Relaxed structures: Au2ZnAl2

Films of Au2ZnAl2 were cut with (010) or (100) faces. Each has the bulk's composition, and bare surfaces. Indices refer to the conventional cell of the ordered crystal (Pmmn). On the tetragonal axes of the simpler crystal in which Al and Zn aren't told apart, (010) is of the type {100} and (100) is of the type {100}. The in-plane lattice was held at the bulk's, and all atoms relaxed.

Au2ZnAl2 (Pmmn), relaxed in PBEsol:
{"group": "Pmmn", "origin": 2, "cell": {"a": 4.327, "b": 4.34, "c": 9.071}, "sites": [["Al", "2b", 0.25, 0.75, 0.4978], ["Al", "2b", 0.25, 0.75, 0.8198], ["Au", "2a", 0.25, 0.25, 0.3449], ["Au", "2a", 0.25, 0.25, 0.9887], ["Zn", "2b", 0.25, 0.75, 0.185]]}

The (010) surface of Au2ZnAl2 (Pmmn), 10.8 Å film, relaxed in r2SCAN:
25
Lattice="9.1282 0 0 0 4.3361 0 0 0 21.6575" pbc="T T F"
Au 9.075 2.168 6.403
Zn 1.362 0 6.528
Al 7.664 0 6.546
Al 4.788 0 6.613
Au 6.107 2.168 6.558
Al 1.624 2.168 8.39
Au 3.117 0 8.511
Al 4.522 2.168 8.601
Zn 7.503 2.168 8.783
Au 8.995 0 8.962
Zn 1.866 0 10.829
Al 4.444 0 10.829
Al 7.255 0 10.829
Au 0.416 2.168 10.829
Au 5.843 2.168 10.829
Au 8.995 0 12.696
Zn 7.503 2.168 12.875
Au 3.117 0 13.146
Al 4.522 2.168 13.057
Al 1.624 2.168 13.267
Al 4.788 0 15.045
Zn 1.362 0 15.129
Al 7.664 0 15.111
Au 6.107 2.168 15.099
Au 9.075 2.168 15.254

The (010) surface of Au2ZnAl2 (Pmmn), 10.8 Å film, relaxed in PBEsol:
25
Lattice="9.0713 0 0 0 4.3271 0 0 0 21.6575" pbc="T T F"
Au 9.026 2.164 6.393
Zn 1.381 0 6.498
Au 6.066 2.164 6.544
Al 4.727 0 6.586
Al 7.614 0 6.569
Al 1.593 2.164 8.408
Au 3.091 0 8.525
Al 4.511 2.164 8.599
Zn 7.46 2.164 8.76
Au 8.97 0 8.946
Zn 1.834 0 10.829
Al 4.417 0 10.829
Al 7.244 0 10.829
Au 0.338 2.164 10.829
Au 5.823 2.164 10.829
Au 8.97 0 12.712
Zn 7.46 2.164 12.897
Au 3.091 0 13.133
Al 4.511 2.164 13.058
Al 1.593 2.164 13.25
Al 4.727 0 15.072
Al 7.614 0 15.088
Au 6.066 2.164 15.113
Zn 1.381 0 15.159
Au 9.026 2.164 15.265

The (100) surface of Au2ZnAl2 (Pmmn), 10.7 Å film, relaxed in r2SCAN:
25
Lattice="4.346 0 0 0 9.1282 0 0 0 21.5816" pbc="T T F"
Zn 0 7.611 6.343
Au 2.173 9.118 6.272
Al 0 1.312 6.542
Al 0 4.804 6.592
Au 2.173 6.101 6.564
Zn 2.173 1.641 8.375
Au 0 3.117 8.511
Al 2.173 4.5 8.575
Al 2.173 7.584 8.648
Au 0 9.005 8.887
Au 2.173 0.328 10.791
Al 0 1.762 10.791
Al 0 4.502 10.791
Au 2.173 5.874 10.791
Zn 0 7.245 10.791
Au 0 9.005 12.695
Al 2.173 7.584 12.933
Al 2.173 4.5 13.007
Au 0 3.117 13.071
Zn 2.173 1.641 13.206
Al 0 1.312 15.04
Al 0 4.804 14.989
Au 2.173 6.101 15.017
Zn 0 7.611 15.239
Au 2.173 9.118 15.31

The (100) surface of Au2ZnAl2 (Pmmn), 10.7 Å film, relaxed in PBEsol:
25
Lattice="4.3392 0 0 0 9.0713 0 0 0 21.5816" pbc="T T F"
Au 2.17 9.064 6.33
Zn 0 7.546 6.383
Al 0 1.375 6.493
Al 0 4.71 6.544
Au 2.17 6.038 6.547
Zn 2.17 1.628 8.429
Au 0 3.1 8.546
Al 2.17 4.485 8.581
Al 2.17 7.528 8.633
Au 0 8.98 8.837
Au 2.17 0.235 10.791
Al 0 1.718 10.791
Al 0 4.498 10.791
Au 2.17 5.869 10.791
Zn 0 7.261 10.791
Au 0 8.98 12.744
Al 2.17 7.528 12.949
Au 0 3.1 13.036
Al 2.17 4.485 13.001
Zn 2.17 1.628 13.153
Al 0 4.71 15.038
Au 2.17 6.038 15.035
Al 0 1.375 15.088
Zn 0 7.546 15.199
Au 2.17 9.064 15.251
